Relaxed structures: CuAlTi2O6

Biaxial strain was applied to CuAlTi2O6 in the (0001) plane. Positive strain is tensile. Indices refer to the conventional cell of the ordered crystal (R3). The atoms and the rest of the lattice relaxed, so that the only stress is the imposed one.

CuAlTi2O6 (R3), relaxed in r2SCAN:
{"group": "R3", "cell": {"a": 5.014, "c": 13.47}, "sites": [["Al", "3a", 0, 0, 0.6489], ["Cu", "3a", 0, 0, 0.3723], ["O", "9b", 0.0151, 0.6796, 0.2442], ["O", "9b", 0.0248, 0.398, 0.4139], ["Ti", "3a", 0, 0, 0.1471], ["Ti", "3a", 0, 0, 0.8574]]}

CuAlTi2O6 (R3), relaxed in r2SCAN+D3(BJ):
{"group": "R3", "cell": {"a": 5.0, "c": 13.41}, "sites": [["Al", "3a", 0, 0, 0.649], ["Cu", "3a", 0, 0, 0.3717], ["O", "9b", 0.0155, 0.6803, 0.2444], ["O", "9b", 0.0249, 0.3975, 0.4138], ["Ti", "3a", 0, 0, 0.1473], ["Ti", "3a", 0, 0, 0.8575]]}

CuAlTi2O6 (R3), -1.2% biaxial strain in the (0001) plane, relaxed in r2SCAN:
{"group": "R3", "cell": {"a": 4.954, "c": 13.597}, "sites": [["Al", "3a", 0, 0, 0.65], ["Cu", "3a", 0, 0, 0.3688], ["O", "9b", 0.0155, 0.6806, 0.2449], ["O", "9b", 0.0245, 0.3966, 0.414], ["Ti", "3a", 0, 0, 0.1475], ["Ti", "3a", 0, 0, 0.857]]}

CuAlTi2O6 (R3), -1.2% biaxial strain in the (0001) plane, relaxed in PBEsol:
{"group": "R3", "cell": {"a": 4.938, "c": 13.593}, "sites": [["Al", "3a", 0, 0, 0.3495], ["Cu", "3a", 0, 0, 0.6337], ["O", "9b", 0.0147, 0.6813, 0.4215], ["O", "9b", 0.06, 0.3575, 0.919], ["Ti", "3a", 0, 0, 0.1433], ["Ti", "3a", 0, 0, 0.8519]]}

CuAlTi2O6 (R3), +1.2% biaxial strain in the (0001) plane, relaxed in r2SCAN:
{"group": "R3", "cell": {"a": 5.074, "c": 13.348}, "sites": [["Al", "3a", 0, 0, 0.6478], ["Cu", "3a", 0, 0, 0.3752], ["O", "9b", 0.0147, 0.6786, 0.2437], ["O", "9b", 0.0251, 0.3991, 0.4138], ["Ti", "3a", 0, 0, 0.1467], ["Ti", "3a", 0, 0, 0.8578]]}

CuAlTi2O6 (R3), +1.2% biaxial strain in the (0001) plane, relaxed in PBEsol:
{"group": "R3", "cell": {"a": 5.058, "c": 13.323}, "sites": [["Al", "3a", 0, 0, 0.6482], ["Cu", "3a", 0, 0, 0.3728], ["O", "9b", 0.0137, 0.6795, 0.244], ["O", "9b", 0.0249, 0.3958, 0.414], ["Ti", "3a", 0, 0, 0.1473], ["Ti", "3a", 0, 0, 0.8576]]}

CuAlTi2O6 (R3), +2.4% biaxial strain in the (0001) plane, relaxed in r2SCAN:
{"group": "R3", "cell": {"a": 5.134, "c": 13.233}, "sites": [["Al", "3a", 0, 0, 0.6468], ["Cu", "3a", 0, 0, 0.3776], ["O", "9b", 0.0144, 0.6774, 0.2432], ["O", "9b", 0.0252, 0.4, 0.4138], ["Ti", "3a", 0, 0, 0.1465], ["Ti", "3a", 0, 0, 0.8582]]}

CuAlTi2O6 (R3), +2.4% biaxial strain in the (0001) plane, relaxed in PBEsol:
{"group": "R3", "cell": {"a": 5.118, "c": 13.198}, "sites": [["Al", "3a", 0, 0, 0.6471], ["Cu", "3a", 0, 0, 0.3754], ["O", "9b", 0.0133, 0.6785, 0.2435], ["O", "9b", 0.0251, 0.3967, 0.414], ["Ti", "3a", 0, 0, 0.1471], ["Ti", "3a", 0, 0, 0.8581]]}

CuAlTi2O6 (R3), +2.4% biaxial strain in the (0001) plane, relaxed in r2SCAN+D3(BJ):
{"group": "R3", "cell": {"a": 5.12, "c": 13.167}, "sites": [["Al", "3a", 0, 0, 0.6469], ["Cu", "3a", 0, 0, 0.3769], ["O", "9b", 0.0148, 0.6783, 0.2434], ["O", "9b", 0.0254, 0.3995, 0.4137], ["Ti", "3a", 0, 0, 0.1467], ["Ti", "3a", 0, 0, 0.8583]]}

CuAlTi2O6 (R3), +2.4% biaxial strain in the (0001) plane, other dimensions held, relaxed in r2SCAN:
{"group": "R3", "cell": {"a": 5.134, "c": 13.47}, "sites": [["Al", "3a", 0, 0, 0.647], ["Cu", "3a", 0, 0, 0.3787], ["O", "9b", 0.0135, 0.6757, 0.2429], ["O", "9b", 0.0247, 0.4007, 0.414], ["Ti", "3a", 0, 0, 0.1459], ["Ti", "3a", 0, 0, 0.8577]]}

CuAlTi2O6 (R3), +2.4% biaxial strain in the (0001) plane, other dimensions held, relaxed in PBEsol:
{"group": "R3", "cell": {"a": 5.118, "c": 13.454}, "sites": [["Al", "3a", 0, 0, 0.6474], ["Cu", "3a", 0, 0, 0.3768], ["O", "9b", 0.0124, 0.6767, 0.2431], ["O", "9b", 0.0246, 0.3974, 0.4142], ["Ti", "3a", 0, 0, 0.1466], ["Ti", "3a", 0, 0, 0.8574]]}
